Relaxed structures: Mn2RuC6N6

One point defect at a time was put into Mn2RuC6N6: N vacancy; Mn vacancy; Ru-on-Mn antisite. The perfect cell has 30 atoms. Its lattice was held, and the atoms relaxed.

Mn2RuC6N6 (P-31m), spin-polarized, relaxed in r2SCAN:
{"group": "P-31m", "cell": {"a": 6.022, "c": 6.743}, "sites": [["C", "6k", 0, 0.2577, 0.3133], ["Mn", "2c", "1/3", "2/3", 0], ["N", "6k", 0, 0.3885, 0.1842], ["Ru", "1b", 0, 0, 0.5]]}

A neutral N vacancy in Mn2RuC6N6 (P-31m), 30-atom cell, spin-polarized, relaxed in r2SCAN (doubtful):
29
Lattice="6.0223 0 0 -3.0112 5.2155 0 0 0 13.4854" pbc="T T T"
Mn -0.702 3.685 0.731
N 4.455 1.832 1.367
N 1.133 3.458 1.461
C -1.479 4.697 1.772
C 5.145 1.209 2.093
C 1.942 3.917 2.174
Ru -2.914 5.122 3.239
C 1 1.262 4.454
C -2.075 3.79 4.495
C 1.688 5.186 4.627
N 1.346 1.926 5.362
N -1.667 3.149 5.39
N 0.913 5.158 5.51
Mn 3.124 1.688 6.691
Mn 0.134 3.423 6.682
N -1.057 1.972 7.904
N 1.962 3.161 7.947
N -0.632 5.163 7.946
C -0.691 1.294 8.79
C 2.321 3.827 8.849
C -1.396 5.171 8.84
Ru -2.959 5.212 10.108
C 0.813 1.399 11.343
C 4.491 0.126 11.368
C -2.216 4.052 11.547
N 3.729 0.294 12.238
N 1.246 2.037 12.223
N -1.874 3.584 12.575
Mn 2.958 1.87 13.343

A neutral Mn vacancy in Mn2RuC6N6 (P-31m), 30-atom cell, spin-polarized, relaxed in r2SCAN:
{"group": "P312", "cell": {"a": 6.022, "c": 13.485}, "sites": [["C", "6l", 0.0051, 0.2593, 0.6573], ["C", "6l", 0.2703, 0.0372, 0.1526], ["Mn", "1d", "1/3", "2/3", 0.5], ["Mn", "1e", "2/3", "1/3", 0], ["Mn", "1f", "2/3", "1/3", 0.5], ["N", "6l", 0.0004, 0.3865, 0.5922], ["N", "6l", 0.4092, 0.0828, 0.0858], ["Ru", "2g", 0, 0, 0.2487]]}

A neutral Mn vacancy in Mn2RuC6N6 (P-31m), 30-atom cell, spin-polarized, relaxed in PBEsol:
{"group": "P312", "cell": {"a": 5.9, "c": 13.555}, "sites": [["C", "6l", 0.0057, 0.26, 0.6557], ["C", "6l", 0.2694, 0.0355, 0.154], ["Mn", "1d", "1/3", "2/3", 0.5], ["Mn", "1e", "2/3", "1/3", 0], ["Mn", "1f", "2/3", "1/3", 0.5], ["N", "6l", 0.0022, 0.3891, 0.5894], ["N", "6l", 0.4069, 0.0845, 0.0854], ["Ru", "2g", 0, 0, 0.2509]]}

A neutral Mn vacancy in Mn2RuC6N6 (P-31m), 30-atom cell, spin-polarized, relaxed in HSE06:
{"group": "P312", "cell": {"a": 6.113, "c": 13.369}, "sites": [["C", "6l", 0.0065, 0.257, 0.6577], ["C", "6l", 0.2692, 0.0417, 0.1515], ["Mn", "1d", "1/3", "2/3", 0.5], ["Mn", "1e", "2/3", "1/3", 0], ["Mn", "1f", "2/3", "1/3", 0.5], ["N", "6l", 0.0008, 0.384, 0.5936], ["N", "6l", 0.4116, 0.0899, 0.0864], ["Ru", "2g", 0, 0, 0.2477]]}

A neutral Ru-on-Mn antisite in Mn2RuC6N6 (P-31m), 30-atom cell, spin-polarized, relaxed in r2SCAN:
{"group": "P312", "cell": {"a": 6.022, "c": 13.485}, "sites": [["C", "6l", 0.0019, 0.2583, 0.6563], ["C", "6l", 0.0085, 0.2587, 0.1551], ["Mn", "1d", "1/3", "2/3", 0.5], ["Mn", "1e", "2/3", "1/3", 0], ["Mn", "1f", "2/3", "1/3", 0.5], ["N", "6l", 0.0005, 0.3888, 0.592], ["N", "6l", 0.0341, 0.3902, 0.0866], ["Ru", "1c", "1/3", "2/3", 0], ["Ru", "2g", 0, 0, 0.2504]]}

A neutral Ru-on-Mn antisite in Mn2RuC6N6 (P-31m), 30-atom cell, spin-polarized, relaxed in PBEsol:
{"group": "P312", "cell": {"a": 5.9, "c": 13.555}, "sites": [["C", "6l", 0.0031, 0.259, 0.6555], ["C", "6l", 0.0082, 0.2588, 0.1556], ["Mn", "1d", "1/3", "2/3", 0.5], ["Mn", "1e", "2/3", "1/3", 0], ["Mn", "1f", "2/3", "1/3", 0.5], ["N", "6l", 0.0009, 0.3895, 0.5896], ["N", "6l", 0.0389, 0.3911, 0.0855], ["Ru", "1c", "1/3", "2/3", 0], ["Ru", "2g", 0, 0, 0.2512]]}

A neutral Ru-on-Mn antisite in Mn2RuC6N6 (P-31m), 30-atom cell, spin-polarized, relaxed in HSE06:
{"group": "P312", "cell": {"a": 6.113, "c": 13.369}, "sites": [["C", "6l", 0.0011, 0.2548, 0.6566], ["C", "6l", 0.01, 0.2565, 0.1539], ["Mn", "1d", "1/3", "2/3", 0.5], ["Mn", "1e", "2/3", "1/3", 0], ["Mn", "1f", "2/3", "1/3", 0.5], ["N", "6l", 0.0003, 0.386, 0.5932], ["N", "6l", 0.0366, 0.391, 0.0871], ["Ru", "1c", "1/3", "2/3", 0], ["Ru", "2g", 0, 0, 0.2496]]}
